Relaxed structures: Cs3CdBr5

One point defect at a time was put into Cs3CdBr5: Cs vacancy (10-fold site); Cs vacancy (11-fold site). The perfect cell has 36 atoms. Its lattice was held, and the atoms relaxed.

Cs3CdBr5 (I4/mcm), relaxed in r2SCAN (our DFT code):
{"group": "I4/mcm", "cell": {"a": 9.63, "c": 15.986}, "sites": [["Br", "4c", 0, 0, 0], ["Br", "16l", 0.1513, 0.3487, 0.349], ["Cd", "4b", 0, 0.5, 0.25], ["Cs", "4a", 0, 0, 0.25], ["Cs", "8h", 0.1566, 0.3434, 0]]}

Cs3CdBr5 (I4/mcm), relaxed in PBEsol (our DFT code):
{"group": "I4/mcm", "cell": {"a": 9.477, "c": 15.728}, "sites": [["Br", "4c", 0, 0, 0], ["Br", "16l", 0.1524, 0.3476, 0.3499], ["Cd", "4b", 0, 0.5, 0.25], ["Cs", "4a", 0, 0, 0.25], ["Cs", "8h", 0.1562, 0.3438, 0]]}

Cs3CdBr5 (I4/mcm), relaxed in GAM (VASP):
{"group": "I4/mcm", "cell": {"a": 9.831, "c": 16.338}, "sites": [["Br", "4c", 0, 0, 0], ["Br", "16l", 0.1515, 0.3485, 0.3492], ["Cd", "4b", 0, 0.5, 0.25], ["Cs", "4a", 0, 0, 0.25], ["Cs", "8h", 0.1591, 0.3409, 0]]}

Cs3CdBr5 (I4/mcm), relaxed in r2SCAN+D4 (our DFT code):
{"group": "I4/mcm", "cell": {"a": 9.543, "c": 15.939}, "sites": [["Br", "4c", 0, 0, 0], ["Br", "16l", 0.1528, 0.3472, 0.3489], ["Cd", "4b", 0, 0.5, 0.25], ["Cs", "4a", 0, 0, 0.25], ["Cs", "8h", 0.1552, 0.3448, 0]]}

A neutral Cs vacancy (10-fold site) in Cs3CdBr5 (I4/mcm), 36-atom cell, spin-polarized, relaxed in r2SCAN (our DFT code):
{"group": "P422", "cell": {"a": 9.63, "c": 15.986}, "sites": [["Br", "2g", 0, 0, 0.2266], ["Br", "2h", 0.5, 0.5, 0.2414], ["Br", "8p", 0.1536, 0.3517, 0.0997], ["Br", "8p", 0.1609, 0.3649, 0.3972], ["Cd", "2e", 0, 0.5, 0], ["Cd", "2f", 0, 0.5, 0.5], ["Cs", "1a", 0, 0, 0], ["Cs", "1c", 0.5, 0.5, 0], ["Cs", "1d", 0.5, 0.5, 0.5], ["Cs", "8p", 0.1524, 0.3391, 0.7473]]}

A neutral Cs vacancy (10-fold site) in Cs3CdBr5 (I4/mcm), 36-atom cell, spin-polarized, relaxed in PBEsol (our DFT code):
{"group": "P422", "cell": {"a": 9.477, "c": 15.728}, "sites": [["Br", "2g", 0, 0, 0.2255], ["Br", "2h", 0.5, 0.5, 0.24], ["Br", "8p", 0.1549, 0.3513, 0.1008], ["Br", "8p", 0.1628, 0.3657, 0.3958], ["Cd", "2e", 0, 0.5, 0], ["Cd", "2f", 0, 0.5, 0.5], ["Cs", "1a", 0, 0, 0], ["Cs", "1c", 0.5, 0.5, 0], ["Cs", "1d", 0.5, 0.5, 0.5], ["Cs", "8p", 0.1518, 0.3385, 0.7477]]}

A neutral Cs vacancy (10-fold site) in Cs3CdBr5 (I4/mcm), 36-atom cell, spin-polarized, relaxed in r2SCAN+D4 (our DFT code):
{"group": "P422", "cell": {"a": 9.543, "c": 15.939}, "sites": [["Br", "2g", 0, 0, 0.2273], ["Br", "2h", 0.5, 0.5, 0.2417], ["Br", "8p", 0.155, 0.3501, 0.0996], ["Br", "8p", 0.1615, 0.362, 0.3975], ["Cd", "2e", 0, 0.5, 0], ["Cd", "2f", 0, 0.5, 0.5], ["Cs", "1a", 0, 0, 0], ["Cs", "1c", 0.5, 0.5, 0], ["Cs", "1d", 0.5, 0.5, 0.5], ["Cs", "8p", 0.1513, 0.3407, 0.7473]]}

A neutral Cs vacancy (11-fold site) in Cs3CdBr5 (I4/mcm), 36-atom cell, spin-polarized, relaxed in r2SCAN (our DFT code):
{"group": "Amm2", "cell": {"a": 15.986, "b": 13.619, "c": 13.619}, "sites": [["Br", "4c", 0.1474, 0, 0.6534], ["Br", "4c", 0.1477, 0, 0.3482], ["Br", "4c", 0.3505, 0, 0.1508], ["Br", "4c", 0.3512, 0, 0.8498], ["Br", "4d", 0, 0.2404, 0.7516], ["Br", "4e", 0.5, 0.2489, 0.2498], ["Br", "8f", 0.1579, 0.1571, 0.9942], ["Br", "8f", 0.3494, 0.1485, 0.5018], ["Cd", "4c", 0.2456, 0, 0.4994], ["Cd", "4c", 0.2488, 0, 0.0005], ["Cs", "2a", 0, 0, 0.8642], ["Cs", "2b", 0.5, 0, 0.3452], ["Cs", "2b", 0.5, 0, 0.6567], ["Cs", "4d", 0, 0.1568, 0.4978], ["Cs", "4e", 0.5, 0.157, 0.9992], ["Cs", "8f", 0.2477, 0.2464, 0.2481]]}

A neutral Cs vacancy (11-fold site) in Cs3CdBr5 (I4/mcm), 36-atom cell, spin-polarized, relaxed in PBEsol (our DFT code):
{"group": "Amm2", "cell": {"a": 15.728, "b": 13.402, "c": 13.402}, "sites": [["Br", "4c", 0.1459, 0, 0.3473], ["Br", "4c", 0.1464, 0, 0.654], ["Br", "4c", 0.3511, 0, 0.1523], ["Br", "4c", 0.3529, 0, 0.849], ["Br", "4d", 0, 0.2384, 0.7527], ["Br", "4e", 0.5, 0.2488, 0.2499], ["Br", "8f", 0.158, 0.1587, 0.9934], ["Br", "8f", 0.3506, 0.1492, 0.5017], ["Cd", "4c", 0.2455, 0, 0.499], ["Cd", "4c", 0.2492, 0, 0.0003], ["Cs", "2a", 0, 0, 0.8659], ["Cs", "2b", 0.5, 0, 0.3456], ["Cs", "2b", 0.5, 0, 0.6561], ["Cs", "4d", 0, 0.1572, 0.4985], ["Cs", "4e", 0.5, 0.1566, 0.9994], ["Cs", "8f", 0.2456, 0.2464, 0.2478]]}

A neutral Cs vacancy (11-fold site) in Cs3CdBr5 (I4/mcm), 36-atom cell, spin-polarized, relaxed in GAM (VASP):
{"group": "Amm2", "cell": {"a": 16.338, "b": 13.903, "c": 13.903}, "sites": [["Br", "4c", 0.1471, 0, 0.3482], ["Br", "4c", 0.1473, 0, 0.6533], ["Br", "4c", 0.3501, 0, 0.1519], ["Br", "4c", 0.3516, 0, 0.8504], ["Br", "4d", 0, 0.2416, 0.7508], ["Br", "4e", 0.5, 0.2487, 0.2499], ["Br", "8f", 0.1575, 0.1576, 0.9942], ["Br", "8f", 0.35, 0.1488, 0.502], ["Cd", "4c", 0.2458, 0, 0.4989], ["Cd", "4c", 0.2484, 0, 0.0011], ["Cs", "2a", 0, 0, 0.8634], ["Cs", "2b", 0.5, 0, 0.343], ["Cs", "2b", 0.5, 0, 0.6591], ["Cs", "4d", 0, 0.1594, 0.4976], ["Cs", "4e", 0.5, 0.1591, 0.9992], ["Cs", "8f", 0.2452, 0.2458, 0.2478]]}

A neutral Cs vacancy (11-fold site) in Cs3CdBr5 (I4/mcm), 36-atom cell, spin-polarized, relaxed in r2SCAN+D4 (our DFT code):
{"group": "Amm2", "cell": {"a": 15.939, "b": 13.496, "c": 13.496}, "sites": [["Br", "4c", 0.1473, 0, 0.3454], ["Br", "4c", 0.1474, 0, 0.654], ["Br", "4c", 0.3501, 0, 0.8487], ["Br", "4c", 0.3505, 0, 0.1525], ["Br", "4d", 0, 0.2414, 0.7509], ["Br", "4e", 0.5, 0.2491, 0.2498], ["Br", "8f", 0.1569, 0.1582, 0.9956], ["Br", "8f", 0.3491, 0.1497, 0.5014], ["Cd", "4c", 0.2451, 0, 0.4981], ["Cd", "4c", 0.2482, 0, 0.0014], ["Cs", "2a", 0, 0, 0.8653], ["Cs", "2b", 0.5, 0, 0.3465], ["Cs", "2b", 0.5, 0, 0.6558], ["Cs", "4d", 0, 0.1553, 0.4974], ["Cs", "4e", 0.5, 0.1557, 0.9993], ["Cs", "8f", 0.2481, 0.2471, 0.2483]]}
